Relaxed structures: Ta5Si3

In Ta5Si3, one Si atom in 12 (9-fold site) was replaced by Ge, As or Sb. All runs used one cell of 32 atoms, in which the atoms and the lattice relaxed.

Ge substituting for Si (9-fold site) in Ta5Si3 (Fmmm), 1 in 12, relaxed in PBEsol (VASP):
{"group": "Amm2", "cell": {"a": 9.208, "b": 11.837, "c": 9.214}, "sites": [["Ge", "2a", 0, 0, 0.3826], ["Si", "2a", 0, 0, 0.1178], ["Si", "2b", 0.5, 0, 0.6206], ["Si", "2b", 0.5, 0, 0.8806], ["Si", "4c", 0.1304, 0, 0.7501], ["Si", "4c", 0.3695, 0, 0.2501], ["Si", "8f", 0.2503, 0.2494, 0.4994], ["Ta", "4c", 0.2501, 0, 0], ["Ta", "4c", 0.2518, 0, 0.501], ["Ta", "4d", 0, 0.1504, 0.9145], ["Ta", "4d", 0, 0.1524, 0.5887], ["Ta", "4e", 0.5, 0.15, 0.4148], ["Ta", "4e", 0.5, 0.1504, 0.0855], ["Ta", "8f", 0.1655, 0.1514, 0.2479], ["Ta", "8f", 0.3356, 0.1503, 0.7499]]}

As substituting for Si (9-fold site) in Ta5Si3 (Fmmm), 1 in 12, relaxed in PBEsol (VASP):
{"group": "Amm2", "cell": {"a": 9.201, "b": 11.828, "c": 9.225}, "sites": [["As", "2a", 0, 0, 0.384], ["Si", "2a", 0, 0, 0.1142], ["Si", "2b", 0.5, 0, 0.6205], ["Si", "2b", 0.5, 0, 0.8806], ["Si", "4c", 0.1307, 0, 0.7507], ["Si", "4c", 0.3698, 0, 0.2503], ["Si", "8f", 0.2505, 0.2498, 0.4995], ["Ta", "4c", 0.2504, 0, 0.0004], ["Ta", "4c", 0.2513, 0, 0.5011], ["Ta", "4d", 0, 0.1511, 0.9137], ["Ta", "4d", 0, 0.1529, 0.5899], ["Ta", "4e", 0.5, 0.15, 0.4148], ["Ta", "4e", 0.5, 0.1504, 0.0857], ["Ta", "8f", 0.1647, 0.1513, 0.2476], ["Ta", "8f", 0.3355, 0.1506, 0.7497]]}

Sb substituting for Si (9-fold site) in Ta5Si3 (Fmmm), 1 in 12, relaxed in PBEsol (VASP):
{"group": "Amm2", "cell": {"a": 9.247, "b": 11.883, "c": 9.281}, "sites": [["Sb", "2a", 0, 0, 0.3872], ["Si", "2a", 0, 0, 0.1107], ["Si", "2b", 0.5, 0, 0.6232], ["Si", "2b", 0.5, 0, 0.8822], ["Si", "4c", 0.1312, 0, 0.7505], ["Si", "4c", 0.3695, 0, 0.25], ["Si", "8f", 0.2515, 0.2483, 0.4976], ["Ta", "4c", 0.2509, 0, 0.9997], ["Ta", "4c", 0.2579, 0, 0.5044], ["Ta", "4d", 0, 0.1508, 0.9141], ["Ta", "4d", 0, 0.1593, 0.5988], ["Ta", "4e", 0.5, 0.1494, 0.4148], ["Ta", "4e", 0.5, 0.1508, 0.086], ["Ta", "8f", 0.1688, 0.1538, 0.2424], ["Ta", "8f", 0.3361, 0.1504, 0.75]]}
